Relaxed structures: PbSnSSe

In PbSnSSe, every Sn atom was replaced by Mg or Cd. Each began in the structure of PbSnSSe, and the atoms and the lattice relaxed within its symmetry.

PbSnSSe (C2/m), relaxed in PBEsol (our DFT code):
{"group": "C2/m", "cell": {"a": 13.908, "b": 4.184, "c": 7.237, "beta": 99.91}, "sites": [["Pb", "4i", 0.2458, 0, 0.262], ["S", "4i", 0.1162, 0.5, 0.3721], ["Se", "4i", 0.1251, 0, 0.8745], ["Sn", "2b", 0, 0.5, 0], ["Sn", "2c", 0, 0, 0.5]]}

PbSnSSe (C2/m), relaxed in vdW-DF2 (VASP):
{"group": "C2/m", "cell": {"a": 14.628, "b": 4.405, "c": 7.633, "beta": 100.01}, "sites": [["Pb", "4i", 0.2459, 0, 0.2607], ["S", "4i", 0.119, 0.5, 0.3735], ["Se", "4i", 0.1254, 0, 0.8743], ["Sn", "2b", 0, 0.5, 0], ["Sn", "2c", 0, 0, 0.5]]}

PbSnSSe (C2/m), relaxed in LDA (CP2K):
{"group": "C2/m", "cell": {"a": 13.743, "b": 4.134, "c": 7.15, "beta": 99.91}, "sites": [["Pb", "4i", 0.2461, 0, 0.2615], ["S", "4i", 0.1172, 0.5, 0.3725], ["Se", "4i", 0.1258, 0, 0.8747], ["Sn", "2b", 0, 0.5, 0], ["Sn", "2c", 0, 0, 0.5]]}

PbMgSSe (C2/m), relaxed in vdW-DF2 (VASP):
{"group": "C2/m", "cell": {"a": 14.107, "b": 4.123, "c": 7.117, "beta": 99.44}, "sites": [["Mg", "2b", 0, 0.5, 0], ["Mg", "2c", 0, 0, 0.5], ["Pb", "4i", 0.2431, 0, 0.2579], ["S", "4i", 0.0989, 0.5, 0.3631], ["Se", "4i", 0.1108, 0, 0.8702]]}

PbMgSSe (C2/m), relaxed in LDA (CP2K):
{"group": "C2/m", "cell": {"a": 13.356, "b": 3.966, "c": 6.839, "beta": 99.62}, "sites": [["Mg", "2b", 0, 0.5, 0], ["Mg", "2c", 0, 0, 0.5], ["Pb", "4i", 0.2446, 0, 0.2596], ["S", "4i", 0.1035, 0.5, 0.3661], ["Se", "4i", 0.1143, 0, 0.8713]]}

PbCdSSe (C2/m), relaxed in PBEsol (our DFT code):
{"group": "C2/m", "cell": {"a": 13.458, "b": 4.079, "c": 7.07, "beta": 100.19}, "sites": [["Cd", "2b", 0, 0.5, 0], ["Cd", "2c", 0, 0, 0.5], ["Pb", "4i", 0.2456, 0, 0.2604], ["S", "4i", 0.1125, 0.5, 0.3742], ["Se", "4i", 0.1116, 0, 0.8674]]}

PbCdSSe (C2/m), relaxed in vdW-DF2 (VASP):
{"group": "C2/m", "cell": {"a": 14.276, "b": 4.289, "c": 7.424, "beta": 100.42}, "sites": [["Cd", "2b", 0, 0.5, 0], ["Cd", "2c", 0, 0, 0.5], ["Pb", "4i", 0.2464, 0, 0.2636], ["S", "4i", 0.1228, 0.5, 0.38], ["Se", "4i", 0.1058, 0, 0.8593]]}

PbCdSSe (C2/m), relaxed in LDA (CP2K):
{"group": "C2/m", "cell": {"a": 13.291, "b": 4.049, "c": 7.018, "beta": 100.25}, "sites": [["Cd", "2b", 0, 0.5, 0], ["Cd", "2c", 0, 0, 0.5], ["Pb", "4i", 0.2458, 0, 0.2606], ["S", "4i", 0.1148, 0.5, 0.3755], ["Se", "4i", 0.1123, 0, 0.867]]}
